Relaxed structures: LaNi2Ga

In LaNi2Ga, one Ni atom in 16 was replaced by Fe or Co. All runs used one cell of 32 atoms, in which the atoms and the lattice relaxed.

LaNi2Ga (R-3m), relaxed in PBEsol (our DFT code):
{"group": "R-3m", "cell": {"a": 4.148, "c": 14.232}, "sites": [["Ga", "3b", 0, 0, 0.5], ["La", "3a", 0, 0, 0], ["Ni", "6c", 0, 0, 0.1964]]}

LaNi2Ga (R-3m), relaxed in SG4 (VASP):
{"group": "R-3m", "cell": {"a": 4.155, "c": 14.175}, "sites": [["Ga", "3b", 0, 0, 0.5], ["La", "3a", 0, 0, 0], ["Ni", "6c", 0, 0, 0.1968]]}

LaNi2Ga (R-3m), relaxed in HSE06 (our DFT code):
{"group": "R-3m", "cell": {"a": 4.205, "c": 14.206}, "sites": [["Ga", "3b", 0, 0, 0.5], ["La", "3a", 0, 0, 0], ["Ni", "6c", 0, 0, 0.1971]]}

Fe substituting for Ni in LaNi2Ga (R-3m), 1 in 16, relaxed in r2SCAN (our DFT code):
{"group": "R3m", "cell": {"a": 8.346, "c": 28.996}, "sites": [["Fe", "3a", 0, 0, 0.912], ["Ga", "3a", 0, 0, 0.2506], ["Ga", "3a", 0, 0, 0.7485], ["Ga", "9b", 0.0004, 0.5002, 0.7503], ["Ga", "9b", 0.0028, 0.5014, 0.2491], ["La", "3a", 0, 0, 0.0004], ["La", "3a", 0, 0, 0.5], ["La", "9b", 0.0013, 0.5007, 0.9996], ["La", "9b", 0.0032, 0.5016, 0.5001], ["Ni", "3a", 0, 0, 0.0971], ["Ni", "3a", 0, 0, 0.4028], ["Ni", "3a", 0, 0, 0.5964], ["Ni", "9b", 0.0006, 0.5003, 0.4024], ["Ni", "9b", 0.001, 0.5005, 0.5967], ["Ni", "9b", 0.0018, 0.5009, 0.9023], ["Ni", "9b", 0.1667, 0.3334, 0.4302]]}

Fe substituting for Ni in LaNi2Ga (R-3m), 1 in 16, relaxed in PBEsol (our DFT code):
{"group": "R3m", "cell": {"a": 8.299, "c": 28.469}, "sites": [["Fe", "3a", 0, 0, 0.0897], ["Ga", "3a", 0, 0, 0.2517], ["Ga", "3a", 0, 0, 0.7497], ["Ga", "9b", 0.1669, 0.3338, 0.5829], ["Ga", "9b", 0.1678, 0.3356, 0.0841], ["La", "3a", 0, 0, 0.5001], ["La", "3a", 0, 0, 0.9999], ["La", "9b", 0.1674, 0.3347, 0.3338], ["La", "9b", 0.169, 0.338, 0.8331], ["Ni", "3a", 0, 0, 0.4027], ["Ni", "3a", 0, 0, 0.5979], ["Ni", "3a", 0, 0, 0.9022], ["Ni", "9b", 0.0002, 0.5001, 0.402], ["Ni", "9b", 0.0002, 0.5001, 0.9024], ["Ni", "9b", 0.1669, 0.3338, 0.9317], ["Ni", "9b", 0.1675, 0.3349, 0.432]]}

Fe substituting for Ni in LaNi2Ga (R-3m), 1 in 16, relaxed in SG4 (VASP):
{"group": "R3m", "cell": {"a": 8.31, "c": 28.364}, "sites": [["Fe", "3a", 0, 0, 0.0909], ["Ga", "3a", 0, 0, 0.2518], ["Ga", "3a", 0, 0, 0.7498], ["Ga", "9b", 0.1669, 0.3338, 0.5829], ["Ga", "9b", 0.1675, 0.3351, 0.084], ["La", "3a", 0, 0, 0.5], ["La", "3a", 0, 0, 0.9998], ["La", "9b", 0.1674, 0.3347, 0.3338], ["La", "9b", 0.1692, 0.3385, 0.8331], ["Ni", "3a", 0, 0, 0.4024], ["Ni", "3a", 0, 0, 0.5981], ["Ni", "3a", 0, 0, 0.9019], ["Ni", "9b", 0.0002, 0.5001, 0.9022], ["Ni", "9b", 0.0003, 0.5001, 0.4017], ["Ni", "9b", 0.1669, 0.3337, 0.9319], ["Ni", "9b", 0.1674, 0.3348, 0.4322]]}

Fe substituting for Ni in LaNi2Ga (R-3m), 1 in 16, relaxed in HSE06 (our DFT code):
{"group": "R3m", "cell": {"a": 8.405, "c": 28.458}, "sites": [["Fe", "3a", 0, 0, 0.403], ["Ga", "3a", 0, 0, 0.2484], ["Ga", "3a", 0, 0, 0.7509], ["Ga", "9b", 0.0006, 0.5003, 0.2502], ["Ga", "9b", 0.1672, 0.3345, 0.0819], ["La", "3a", 0, 0, 0.0002], ["La", "3a", 0, 0, 0.4992], ["La", "9b", 0.0003, 0.5001, 0.4997], ["La", "9b", 0.007, 0.5035, 0.0014], ["Ni", "3a", 0, 0, 0.0968], ["Ni", "3a", 0, 0, 0.5971], ["Ni", "3a", 0, 0, 0.902], ["Ni", "9b", 0.0001, 0.5001, 0.5976], ["Ni", "9b", 0.0007, 0.5004, 0.9019], ["Ni", "9b", 0.0015, 0.5007, 0.402], ["Ni", "9b", 0.1672, 0.3345, 0.4327]]}

Co substituting for Ni in LaNi2Ga (R-3m), 1 in 16, relaxed in r2SCAN (our DFT code):
{"group": "R3m", "cell": {"a": 8.341, "c": 28.986}, "sites": [["Co", "3a", 0, 0, 0.0937], ["Ga", "3a", 0, 0, 0.2509], ["Ga", "3a", 0, 0, 0.7494], ["Ga", "9b", 0.0001, 0.5, 0.7507], ["Ga", "9b", 0.1668, 0.3336, 0.5832], ["La", "3a", 0, 0, 0.0004], ["La", "3a", 0, 0, 0.5001], ["La", "9b", 0.1669, 0.3338, 0.3336], ["La", "9b", 0.1683, 0.3366, 0.8328], ["Ni", "3a", 0, 0, 0.4035], ["Ni", "3a", 0, 0, 0.5971], ["Ni", "3a", 0, 0, 0.9032], ["Ni", "9b", 0.0001, 0.5001, 0.903], ["Ni", "9b", 0.0002, 0.5001, 0.4025], ["Ni", "9b", 0.1668, 0.3336, 0.9306], ["Ni", "9b", 0.167, 0.3339, 0.4308]]}

Co substituting for Ni in LaNi2Ga (R-3m), 1 in 16, relaxed in PBEsol (our DFT code):
{"group": "R3m", "cell": {"a": 8.294, "c": 28.448}, "sites": [["Co", "3a", 0, 0, 0.5946], ["Ga", "3a", 0, 0, 0.2497], ["Ga", "3a", 0, 0, 0.751], ["Ga", "9b", 0.0002, 0.5001, 0.2506], ["Ga", "9b", 0.1668, 0.3336, 0.0831], ["La", "3a", 0, 0, 0.0001], ["La", "3a", 0, 0, 0.5003], ["La", "9b", 0.1669, 0.3338, 0.8336], ["La", "9b", 0.1686, 0.3372, 0.3329], ["Ni", "3a", 0, 0, 0.098], ["Ni", "3a", 0, 0, 0.4022], ["Ni", "3a", 0, 0, 0.9025], ["Ni", "9b", 0.0002, 0.5001, 0.4021], ["Ni", "9b", 0.0006, 0.5003, 0.9016], ["Ni", "9b", 0.1668, 0.3335, 0.4315], ["Ni", "9b", 0.1669, 0.3339, 0.9318]]}

Co substituting for Ni in LaNi2Ga (R-3m), 1 in 16, relaxed in SG4 (VASP):
{"group": "R3m", "cell": {"a": 8.306, "c": 28.346}, "sites": [["Co", "3a", 0, 0, 0.9048], ["Ga", "3a", 0, 0, 0.2502], ["Ga", "3a", 0, 0, 0.7489], ["Ga", "9b", 0.0003, 0.5002, 0.7502], ["Ga", "9b", 0.1669, 0.3337, 0.5828], ["La", "3a", 0, 0, 0.4999], ["La", "3a", 0, 0, 0.9997], ["La", "9b", 0.0005, 0.5002, 0.9998], ["La", "9b", 0.0041, 0.5021, 0.5004], ["Ni", "3a", 0, 0, 0.0981], ["Ni", "3a", 0, 0, 0.4018], ["Ni", "3a", 0, 0, 0.5978], ["Ni", "9b", 0.0002, 0.5001, 0.4016], ["Ni", "9b", 0.0005, 0.5002, 0.9014], ["Ni", "9b", 0.1668, 0.3335, 0.4315], ["Ni", "9b", 0.167, 0.334, 0.932]]}

Co substituting for Ni in LaNi2Ga (R-3m), 1 in 16, relaxed in HSE06 (our DFT code):
{"group": "R3m", "cell": {"a": 8.402, "c": 28.414}, "sites": [["Co", "3a", 0, 0, 0.0981], ["Ga", "3a", 0, 0, 0.251], ["Ga", "3a", 0, 0, 0.7491], ["Ga", "9b", 0.0021, 0.5011, 0.7511], ["Ga", "9b", 0.1669, 0.3338, 0.5832], ["La", "3a", 0, 0, 0.0008], ["La", "3a", 0, 0, 0.5004], ["La", "9b", 0.0004, 0.5002, 0.0002], ["La", "9b", 0.1694, 0.3387, 0.8322], ["Ni", "3a", 0, 0, 0.4028], ["Ni", "3a", 0, 0, 0.5985], ["Ni", "3a", 0, 0, 0.9023], ["Ni", "9b", 0, 0.5, 0.9019], ["Ni", "9b", 0.0002, 0.5001, 0.4006], ["Ni", "9b", 0.1669, 0.3338, 0.9315], ["Ni", "9b", 0.1669, 0.3338, 0.4318]]}
